Relaxed structures: YScIrZn

In YScIrZn, every Sc atom was replaced by Ti, La or Hf. Each began in the structure of YScIrZn, and the atoms and the lattice relaxed within its symmetry.

YScIrZn (F-43m), relaxed in PBEsol+SOC (VASP):
{"group": "F-43m", "cell": {"a": 6.688}, "sites": [["Ir", "4c", 0.25, 0.25, 0.25], ["Sc", "4b", 0, 0, 0.5], ["Y", "4a", 0, 0, 0], ["Zn", "4d", 0.25, 0.25, 0.75]]}

YScIrZn (F-43m), relaxed in LAK (VASP):
{"group": "F-43m", "cell": {"a": 6.836}, "sites": [["Ir", "4c", 0.25, 0.25, 0.25], ["Sc", "4b", 0, 0, 0.5], ["Y", "4a", 0, 0, 0], ["Zn", "4d", 0.25, 0.25, 0.75]]}

YScIrZn (F-43m), relaxed in r2SCAN-L (VASP):
{"group": "F-43m", "cell": {"a": 6.755}, "sites": [["Ir", "4c", 0.25, 0.25, 0.25], ["Sc", "4b", 0, 0, 0.5], ["Y", "4a", 0, 0, 0], ["Zn", "4d", 0.25, 0.25, 0.75]]}

YScIrZn (F-43m), relaxed in HSE06 (our DFT code):
{"group": "F-43m", "cell": {"a": 6.752}, "sites": [["Ir", "4c", 0.25, 0.25, 0.25], ["Sc", "4b", 0, 0, 0.5], ["Y", "4a", 0, 0, 0], ["Zn", "4d", 0.25, 0.25, 0.75]]}

YTiIrZn (F-43m), unstable to distortion according to a learned potential, relaxed in PBEsol (our DFT code):
{"group": "F-43m", "cell": {"a": 6.55}, "sites": [["Ir", "4c", 0.25, 0.25, 0.25], ["Ti", "4b", 0, 0, 0.5], ["Y", "4a", 0, 0, 0], ["Zn", "4d", 0.25, 0.25, 0.75]]}

YTiIrZn (F-43m), unstable to distortion according to a learned potential, relaxed in PBEsol+SOC (VASP):
{"group": "F-43m", "cell": {"a": 6.548}, "sites": [["Ir", "4c", 0.25, 0.25, 0.25], ["Ti", "4b", 0, 0, 0.5], ["Y", "4a", 0, 0, 0], ["Zn", "4d", 0.25, 0.25, 0.75]]}

YTiIrZn (F-43m), unstable to distortion according to a learned potential, relaxed in LAK (VASP):
{"group": "F-43m", "cell": {"a": 6.688}, "sites": [["Ir", "4c", 0.25, 0.25, 0.25], ["Ti", "4b", 0, 0, 0.5], ["Y", "4a", 0, 0, 0], ["Zn", "4d", 0.25, 0.25, 0.75]]}

YTiIrZn (F-43m), unstable to distortion according to a learned potential, relaxed in r2SCAN-L (VASP):
{"group": "F-43m", "cell": {"a": 6.617}, "sites": [["Ir", "4c", 0.25, 0.25, 0.25], ["Ti", "4b", 0, 0, 0.5], ["Y", "4a", 0, 0, 0], ["Zn", "4d", 0.25, 0.25, 0.75]]}

YTiIrZn (F-43m), unstable to distortion according to a learned potential, relaxed in HSE06 (our DFT code):
{"group": "F-43m", "cell": {"a": 6.601}, "sites": [["Ir", "4c", 0.25, 0.25, 0.25], ["Ti", "4b", 0, 0, 0.5], ["Y", "4a", 0, 0, 0], ["Zn", "4d", 0.25, 0.25, 0.75]]}

YLaIrZn (F-43m), relaxed in PBEsol+SOC (VASP):
{"group": "F-43m", "cell": {"a": 7.049}, "sites": [["Ir", "4c", 0.25, 0.25, 0.25], ["La", "4b", 0, 0, 0.5], ["Y", "4a", 0, 0, 0], ["Zn", "4d", 0.25, 0.25, 0.75]]}

YLaIrZn (F-43m), relaxed in LAK (VASP):
{"group": "F-43m", "cell": {"a": 7.254}, "sites": [["Ir", "4c", 0.25, 0.25, 0.25], ["La", "4b", 0, 0, 0.5], ["Y", "4a", 0, 0, 0], ["Zn", "4d", 0.25, 0.25, 0.75]]}

YLaIrZn (F-43m), relaxed in r2SCAN-L (VASP):
{"group": "F-43m", "cell": {"a": 7.148}, "sites": [["Ir", "4c", 0.25, 0.25, 0.25], ["La", "4b", 0, 0, 0.5], ["Y", "4a", 0, 0, 0], ["Zn", "4d", 0.25, 0.25, 0.75]]}

YLaIrZn (F-43m), relaxed in HSE06 (our DFT code):
{"group": "F-43m", "cell": {"a": 7.141}, "sites": [["Ir", "4c", 0.25, 0.25, 0.25], ["La", "4b", 0, 0, 0.5], ["Y", "4a", 0, 0, 0], ["Zn", "4d", 0.25, 0.25, 0.75]]}

YHfIrZn (F-43m), unstable to distortion according to a learned potential, relaxed in PBEsol (our DFT code):
{"group": "F-43m", "cell": {"a": 6.691}, "sites": [["Hf", "4b", 0, 0, 0.5], ["Ir", "4c", 0.25, 0.25, 0.25], ["Y", "4a", 0, 0, 0], ["Zn", "4d", 0.25, 0.25, 0.75]]}

YHfIrZn (F-43m), unstable to distortion according to a learned potential, relaxed in PBEsol+SOC (VASP):
{"group": "F-43m", "cell": {"a": 6.684}, "sites": [["Hf", "4b", 0, 0, 0.5], ["Ir", "4c", 0.25, 0.25, 0.25], ["Y", "4a", 0, 0, 0], ["Zn", "4d", 0.25, 0.25, 0.75]]}

YHfIrZn (F-43m), unstable to distortion according to a learned potential, relaxed in LAK (VASP):
{"group": "F-43m", "cell": {"a": 6.826}, "sites": [["Hf", "4b", 0, 0, 0.5], ["Ir", "4c", 0.25, 0.25, 0.25], ["Y", "4a", 0, 0, 0], ["Zn", "4d", 0.25, 0.25, 0.75]]}

YHfIrZn (F-43m), unstable to distortion according to a learned potential, relaxed in r2SCAN-L (VASP):
{"group": "F-43m", "cell": {"a": 6.754}, "sites": [["Hf", "4b", 0, 0, 0.5], ["Ir", "4c", 0.25, 0.25, 0.25], ["Y", "4a", 0, 0, 0], ["Zn", "4d", 0.25, 0.25, 0.75]]}

YHfIrZn (F-43m), unstable to distortion according to a learned potential, relaxed in HSE06 (our DFT code):
{"group": "F-43m", "cell": {"a": 6.759}, "sites": [["Hf", "4b", 0, 0, 0.5], ["Ir", "4c", 0.25, 0.25, 0.25], ["Y", "4a", 0, 0, 0], ["Zn", "4d", 0.25, 0.25, 0.75]]}

YTiIrZn (F-43m), held on the lattice of YScIrZn, relaxed in r2SCAN (our DFT code):
{"group": "F-43m", "cell": {"a": 6.747}, "sites": [["Ir", "4c", 0.25, 0.25, 0.25], ["Ti", "4b", 0, 0, 0.5], ["Y", "4a", 0, 0, 0], ["Zn", "4d", 0.25, 0.25, 0.75]]}

YTiIrZn (F-43m), held on the lattice of YScIrZn, relaxed in PBEsol (our DFT code):
{"group": "F-43m", "cell": {"a": 6.688}, "sites": [["Ir", "4c", 0.25, 0.25, 0.25], ["Ti", "4b", 0, 0, 0.5], ["Y", "4a", 0, 0, 0], ["Zn", "4d", 0.25, 0.25, 0.75]]}

YTiIrZn (F-43m), held on the lattice of YScIrZn, relaxed in PBEsol+SOC (VASP):
{"group": "F-43m", "cell": {"a": 6.688}, "sites": [["Ir", "4c", 0.25, 0.25, 0.25], ["Ti", "4b", 0, 0, 0.5], ["Y", "4a", 0, 0, 0], ["Zn", "4d", 0.25, 0.25, 0.75]]}

YTiIrZn (F-43m), held on the lattice of YScIrZn, relaxed in LAK (VASP):
{"group": "F-43m", "cell": {"a": 6.836}, "sites": [["Ir", "4c", 0.25, 0.25, 0.25], ["Ti", "4b", 0, 0, 0.5], ["Y", "4a", 0, 0, 0], ["Zn", "4d", 0.25, 0.25, 0.75]]}

YTiIrZn (F-43m), held on the lattice of YScIrZn, relaxed in r2SCAN-L (VASP):
{"group": "F-43m", "cell": {"a": 6.755}, "sites": [["Ir", "4c", 0.25, 0.25, 0.25], ["Ti", "4b", 0, 0, 0.5], ["Y", "4a", 0, 0, 0], ["Zn", "4d", 0.25, 0.25, 0.75]]}

YTiIrZn (F-43m), held on the lattice of YScIrZn, relaxed in HSE06 (our DFT code):
{"group": "F-43m", "cell": {"a": 6.752}, "sites": [["Ir", "4c", 0.25, 0.25, 0.25], ["Ti", "4b", 0, 0, 0.5], ["Y", "4a", 0, 0, 0], ["Zn", "4d", 0.25, 0.25, 0.75]]}
